Relaxed structures: NbS3

In NbS3, one Nb atom in 8 (site 1 of 2) was replaced by V, Cr or Bi. All runs used one cell of 32 atoms, in which the atoms and the lattice relaxed.

NbS3 (P-1), relaxed in r2SCAN+rVV10:
{"group": "P-1", "cell": {"a": 4.996, "b": 6.755, "c": 9.181, "alpha": 90.07, "beta": 97.13, "gamma": 90.02}, "sites": [["Nb", "2i", 0.2141, 0.0973, 0.3446], ["Nb", "2i", 0.217, 0.6492, 0.3537], ["S", "2i", 0.0237, 0.6229, 0.8127], ["S", "2i", 0.0345, 0.133, 0.8371], ["S", "2i", 0.2599, 0.3661, 0.544], ["S", "2i", 0.2649, 0.8856, 0.5633], ["S", "2i", 0.3668, 0.8678, 0.1562], ["S", "2i", 0.3785, 0.3764, 0.1856]]}

V substituting for Nb (site 1 of 2) in NbS3 (P-1), 1 in 8, relaxed in r2SCAN+rVV10:
32
Lattice="4.9774 6.7242 0.0008 4.9803 -6.7263 -0.0065 -3.8371 0.0309 -9.0841" pbc="T T T"
S 2.795 -0.897 -7.686
S 0.783 -0.903 -7.634
S -2.189 -0.78 -7.58
S 5.766 -0.787 -7.533
S 0.8 2.579 -7.406
S 2.812 2.573 -7.428
S 2.804 -4.251 -7.344
S 0.809 -4.246 -7.322
Nb 1.811 0.668 -5.979
Nb 1.817 -2.365 -5.878
V 6.789 0.668 -5.94
Nb 1.815 4.394 -5.869
S -0.698 0.787 -5.129
S 4.32 0.788 -5.128
S 4.306 -2.448 -4.955
S 4.304 4.277 -4.95
S 1.815 -4.296 -4.181
S 1.815 2.475 -4.157
S 1.818 -0.757 -3.985
S 6.796 -0.716 -4.019
Nb 4.298 -4.357 -3.228
Nb 4.309 2.369 -3.22
Nb -0.674 -0.638 -3.142
Nb 4.31 -0.639 -3.143
S 3.305 -2.522 -1.696
S 5.317 -2.528 -1.712
S 3.299 4.207 -1.695
S 5.312 4.204 -1.696
S 0.369 0.905 -1.489
S 5.347 0.901 -1.481
S 3.334 0.899 -1.419
S 8.315 0.896 -1.417

V substituting for Nb (site 1 of 2) in NbS3 (P-1), 1 in 8, relaxed in rVV10:
32
Lattice="5.0273 6.8163 0.0234 5.03 -6.8184 0.0158 -3.9165 0.0311 -9.1585" pbc="T T T"
S 0.771 -0.915 -7.688
S 2.816 -0.909 -7.745
S -2.219 -0.791 -7.665
S 5.804 -0.798 -7.567
S 0.794 2.615 -7.472
S 2.836 2.608 -7.489
S 0.804 -4.303 -7.389
S 2.828 -4.308 -7.405
Nb 1.815 0.681 -6.019
V 6.842 0.678 -5.958
Nb 1.821 -2.401 -5.919
Nb 1.819 4.452 -5.911
S -0.722 0.799 -5.16
S 4.343 0.8 -5.137
S 4.33 -2.483 -4.965
S 4.328 4.334 -4.96
S 1.811 -4.354 -4.201
S 1.811 2.511 -4.176
S 1.813 -0.77 -4.004
S 6.841 -0.727 -4.015
Nb 4.315 -4.413 -3.217
Nb -0.707 -0.65 -3.152
Nb 4.325 2.406 -3.209
Nb 4.326 -0.652 -3.131
S 3.301 -2.557 -1.664
S 5.343 -2.564 -1.677
S 3.296 4.264 -1.662
S 5.339 4.261 -1.66
S 0.351 0.917 -1.485
S 5.379 0.913 -1.457
S 3.334 0.91 -1.387
S 8.365 0.908 -1.363

Cr substituting for Nb (site 1 of 2) in NbS3 (P-1), 1 in 8, spin-polarized, relaxed in r2SCAN+rVV10:
32
Lattice="5.0311 6.7698 -0.0181 5.0397 -6.7767 0.0063 -3.8765 0.0592 -9.0471" pbc="T T T"
S 0.733 -3.865 -7.557
S 2.813 -0.865 -7.57
S -2.165 -0.962 -7.458
S 0.795 -0.724 -7.473
S 0.814 2.63 -7.545
S 2.846 2.561 -7.542
S 2.705 -4.306 -7.376
S 5.901 -0.727 -7.268
Nb 1.811 -2.407 -5.877
Nb 1.858 0.92 -5.94
Cr 2.29 -6.08 -5.846
Nb 1.841 4.136 -5.845
S -0.575 0.883 -5.063
S 4.261 0.879 -5.127
S 4.334 -2.528 -4.954
S 4.342 4.258 -4.935
S 1.827 -4.342 -4.166
S 6.887 -0.785 -4.069
S 1.808 -0.772 -4.011
S 1.812 2.506 -3.985
Nb 4.341 -0.638 -3.21
Nb 4.354 2.369 -3.202
Nb 4.312 -4.375 -3.149
Nb -0.709 -0.653 -3.14
S 3.339 -2.488 -1.684
S 5.35 -2.513 -1.725
S 3.37 4.223 -1.662
S 5.383 4.259 -1.731
S 5.381 0.857 -1.51
S 0.297 0.885 -1.431
S 3.367 0.863 -1.447
S 8.354 0.869 -1.427

Cr substituting for Nb (site 1 of 2) in NbS3 (P-1), 1 in 8, spin-polarized, relaxed in rVV10:
32
Lattice="5.076 6.855 0.0036 5.0878 -6.8642 0.0341 -3.9568 0.0647 -9.123" pbc="T T T"
S 0.724 -3.895 -7.631
S -2.19 -0.972 -7.552
S 2.841 -0.879 -7.637
S 2.872 2.594 -7.591
S 0.805 2.675 -7.602
S 0.79 -0.728 -7.546
S 2.709 -4.387 -7.412
S 5.944 -0.709 -7.286
Nb 1.861 0.923 -5.982
Cr 2.303 -6.184 -5.874
Nb 1.813 -2.433 -5.922
Nb 1.844 4.207 -5.885
S -0.601 0.89 -5.095
S 4.283 0.885 -5.139
S 4.354 -2.557 -4.964
S 4.361 4.315 -4.945
S 1.822 -4.404 -4.194
S 6.925 -0.795 -4.051
S 1.8 -0.783 -4.027
S 1.804 2.544 -4.009
Nb 4.349 -0.648 -3.196
Nb 4.365 2.404 -3.193
Nb 4.321 -4.427 -3.137
Nb -0.746 -0.663 -3.148
S 5.37 -2.543 -1.692
S 5.405 4.313 -1.698
S 3.33 -2.52 -1.649
S 3.362 4.275 -1.622
S 5.4 0.872 -1.482
S 0.271 0.901 -1.425
S 3.355 0.879 -1.416
S 8.389 0.882 -1.37

Bi substituting for Nb (site 1 of 2) in NbS3 (P-1), 1 in 8, relaxed in r2SCAN+rVV10:
32
Lattice="5.0316 6.9601 0.0098 5.0315 -6.9601 -0.0164 -3.8779 0.017 -9.0829" pbc="T T T"
S 0.786 -3.89 -7.591
S 2.843 -3.884 -7.645
S -2.189 -1.307 -7.637
S 5.817 -1.301 -7.59
S 0.8 -0.752 -7.462
S 2.828 -0.746 -7.492
S 0.8 2.52 -7.456
S 2.828 2.514 -7.486
Bi 1.845 -6.079 -6.171
Nb 1.834 -2.373 -5.867
Nb 1.828 0.881 -5.871
Nb 1.834 4.135 -5.854
S 4.247 0.879 -5.056
S -0.579 0.879 -5.028
S 4.352 -2.607 -4.918
S 4.352 4.365 -4.905
S 1.838 -4.328 -4.117
S 6.87 -0.876 -4.114
S 1.835 -0.79 -3.954
S 1.835 2.544 -3.948
Nb 4.333 -4.528 -3.16
Nb 4.374 -0.68 -3.176
Nb 4.375 2.432 -3.17
Nb -0.699 -0.68 -3.149
S 3.347 -2.579 -1.72
S 5.355 -2.615 -1.709
S 3.347 4.326 -1.707
S 5.355 4.361 -1.696
S 5.433 0.873 -1.518
S 0.317 0.873 -1.436
S 3.422 0.873 -1.413
S 8.366 0.873 -1.428

Bi substituting for Nb (site 1 of 2) in NbS3 (P-1), 1 in 8, relaxed in rVV10:
32
Lattice="5.0784 7.0577 0.0341 5.0784 -7.0578 0.0077 -3.9579 0.0173 -9.1655" pbc="T T T"
S 0.775 -3.937 -7.662
S 2.864 -3.928 -7.722
S -2.214 -1.336 -7.738
S 5.853 -1.328 -7.636
S 2.85 -0.754 -7.552
S 0.789 -0.76 -7.525
S 2.85 2.547 -7.546
S 0.789 2.553 -7.519
Bi 1.852 -6.164 -6.237
Nb 1.835 -2.405 -5.91
Nb 1.83 0.893 -5.911
Nb 1.835 4.192 -5.898
S -0.601 0.892 -5.055
S 4.264 0.892 -5.063
S 4.371 -2.644 -4.928
S 4.371 4.427 -4.915
S 1.832 -4.384 -4.138
S 6.91 -0.894 -4.111
S 1.827 -0.803 -3.973
S 1.827 2.583 -3.966
Nb -0.736 -0.693 -3.16
Nb 4.388 -0.693 -3.164
Nb 4.388 2.469 -3.158
Nb 4.343 -4.588 -3.147
S 5.377 -2.652 -1.678
S 3.341 -2.614 -1.689
S 3.341 4.385 -1.676
S 5.377 4.422 -1.664
S 5.459 0.885 -1.492
S 0.294 0.885 -1.428
S 3.419 0.885 -1.38
S 8.406 0.885 -1.37
